Computed properties of SnSi3GeC5 (C2221)

SnSi3GeC5 was modelled from SnSi4C5 (I-4m2; itself made from SiC by substitution) by replacing 25% of the Si by Ge in an ordered pattern.

The geometry is from r2SCAN (VASP, 520 eV cutoff) under symmetry constraints. Single-point runs followed with mBJ (VASP). Values from PBE (GPAW) follow a separate relaxation.

Computing times, on virtual CPUs of a shared server
Method | k-points | One run
r2SCAN (VASP) | 4×4×4 | not given
r2SCAN (GPAW) | 4×4×4 | 5.7 min on 8 CPUs
PBE (GPAW) | 4×4×4 | 2.8 min on 4 CPUs
mBJ (VASP) | 4×4×4 | not given
One run is the wall time to compute the 20-atom cell from scratch, at fixed geometry with those k-points, plus any analysis of its bands, orbitals and charges, which differs between methods.

The formation energy's elemental references include diamond-cubic C.

The crystal is orthorhombic (C2221). Its primitive cell in POSCAR format:
SnSi3GeC5
1.0
3.2005 3.2005 0
3.2005 -3.2005 0
-1.6002 -1.6002 -11.3952
C Ge Si Sn
10 2 6 2
Direct
0.9976 0 0
0.5024 0.5 0
0.5846 0.9925 0.1852
0.1006 0.5075 0.1852
0.6789 0.5101 0.3776
0.1987 0.9899 0.3776
0.8211 0.0101 0.6224
0.3013 0.4899 0.6224
0.9154 0.4925 0.8148
0.3994 0.0075 0.8148
0.8917 0.25 0.2834
0.6083 0.75 0.7166
0.3915 0.75 0.283
0.1085 0.25 0.717
0.7034 0.25 0.9068
0.2037 0.75 0.9074
0.2963 0.25 0.0926
0.7966 0.75 0.0932
0.5 0.25 0.4999
0 0.75 0.5001

At 0 K, the machine-learned potential MACE-MPA-0 finds no imaginary vibration in a supercell of 80 atoms. In r2SCAN it is unstable against its elements.

Band gap (eV): r2SCAN gives 1.52, mBJ gives 2.05, PBE gives 1.21
Formation energy (eV/atom): r2SCAN gives 0.061, PBE gives 0.146
Volume per atom (Å³): r2SCAN gives 11.67, PBE gives 11.93
Harmonic-mean electron mass (m_e): r2SCAN gives 0.359

In r2SCAN the gap is indirect; the valence edge is mainly C p. The tight-binding model GFN1-xTB disagrees on the harmonic-mean electron mass, giving 0.474 m_e.